Relaxed structures: CaSnS3

In CaSnS3, every Ca atom was replaced by Mg, Sr or Cd. Each began in the structure of CaSnS3, and the atoms and the lattice relaxed within its symmetry.

CaSnS3 (Pnma), relaxed in vdW-DF2 (VASP):
{"group": "Pnma", "cell": {"a": 7.232, "b": 9.955, "c": 6.826}, "sites": [["Ca", "4c", 0.0917, 0.25, 0.4652], ["S", "4c", 0.0522, 0.75, 0.1419], ["S", "8d", 0.1896, 0.5703, 0.6855], ["Sn", "4a", 0, 0, 0]]}

MgSnS3 (Pnma), unstable to distortion according to a learned potential, relaxed in PBEsol (our DFT code):
{"group": "Pnma", "cell": {"a": 6.658, "b": 9.603, "c": 6.339}, "sites": [["Mg", "4c", 0.0904, 0.25, 0.4666], ["S", "4c", 0.0716, 0.75, 0.1543], ["S", "8d", 0.183, 0.5822, 0.679], ["Sn", "4a", 0, 0, 0]]}

MgSnS3 (Pnma), unstable to distortion according to a learned potential, relaxed in vdW-DF2 (VASP) (doubtful: it relaxed to a cell whose proportions differ from the given one's by over 8%):
{"group": "Pnma", "cell": {"a": 6.634, "b": 10.128, "c": 6.911}, "sites": [["Mg", "4c", 0.02, 0.25, 0.5288], ["S", "4c", 0.109, 0.75, 0.1269], ["S", "8d", 0.1698, 0.5737, 0.659], ["Sn", "4a", 0, 0, 0]]}

SrSnS3 (Pnma), relaxed in r2SCAN (our DFT code):
{"group": "Pnma", "cell": {"a": 7.158, "b": 9.771, "c": 6.823}, "sites": [["S", "4c", 0.0209, 0.75, 0.1103], ["S", "8d", 0.1921, 0.5518, 0.6896], ["Sn", "4a", 0, 0, 0], ["Sr", "4c", 0.0878, 0.25, 0.4715]]}

SrSnS3 (Pnma), relaxed in PBEsol (our DFT code):
{"group": "Pnma", "cell": {"a": 7.121, "b": 9.688, "c": 6.768}, "sites": [["S", "4c", 0.0208, 0.75, 0.1144], ["S", "8d", 0.1899, 0.5524, 0.6871], ["Sn", "4a", 0, 0, 0], ["Sr", "4c", 0.0917, 0.25, 0.4691]]}

SrSnS3 (Pnma), relaxed in vdW-DF2 (VASP):
{"group": "Pnma", "cell": {"a": 7.427, "b": 10.038, "c": 7.042}, "sites": [["S", "4c", 0.0343, 0.75, 0.1213], ["S", "8d", 0.1921, 0.5569, 0.6881], ["Sn", "4a", 0, 0, 0], ["Sr", "4c", 0.0874, 0.25, 0.4707]]}

CdSnS3 (Pnma), unstable to distortion according to a learned potential, relaxed in PBEsol (our DFT code):
{"group": "Pnma", "cell": {"a": 6.546, "b": 9.723, "c": 6.707}, "sites": [["Cd", "4c", 0.0377, 0.25, 0.5103], ["S", "4c", 0.0894, 0.75, 0.1211], ["S", "8d", 0.1752, 0.5672, 0.671], ["Sn", "4a", 0, 0, 0]]}

CdSnS3 (Pnma), unstable to distortion according to a learned potential, relaxed in vdW-DF2 (VASP):
{"group": "Pnma", "cell": {"a": 6.753, "b": 10.296, "c": 7.075}, "sites": [["Cd", "4c", 0.0218, 0.25, 0.5224], ["S", "4c", 0.0947, 0.75, 0.1139], ["S", "8d", 0.1771, 0.5669, 0.6671], ["Sn", "4a", 0, 0, 0]]}

SrSnS3 (Pnma), held on the lattice of CaSnS3, relaxed in r2SCAN (our DFT code):
{"group": "Pnma", "cell": {"a": 7.031, "b": 9.593, "c": 6.637}, "sites": [["S", "4c", 0.0151, 0.75, 0.1135], ["S", "8d", 0.1874, 0.5514, 0.6831], ["Sn", "4a", 0, 0, 0], ["Sr", "4c", 0.0945, 0.25, 0.4671]]}

SrSnS3 (Pnma), held on the lattice of CaSnS3, relaxed in PBEsol (our DFT code):
{"group": "Pnma", "cell": {"a": 7.007, "b": 9.488, "c": 6.596}, "sites": [["S", "4c", 0.0147, 0.75, 0.1192], ["S", "8d", 0.1846, 0.5517, 0.6797], ["Sn", "4a", 0, 0, 0], ["Sr", "4c", 0.0997, 0.25, 0.4639]]}

SrSnS3 (Pnma), held on the lattice of CaSnS3, relaxed in vdW-DF2 (VASP):
{"group": "Pnma", "cell": {"a": 7.232, "b": 9.958, "c": 6.825}, "sites": [["S", "4c", 0.0233, 0.75, 0.1201], ["S", "8d", 0.1867, 0.5558, 0.6821], ["Sn", "4a", 0, 0, 0], ["Sr", "4c", 0.094, 0.25, 0.4675]]}
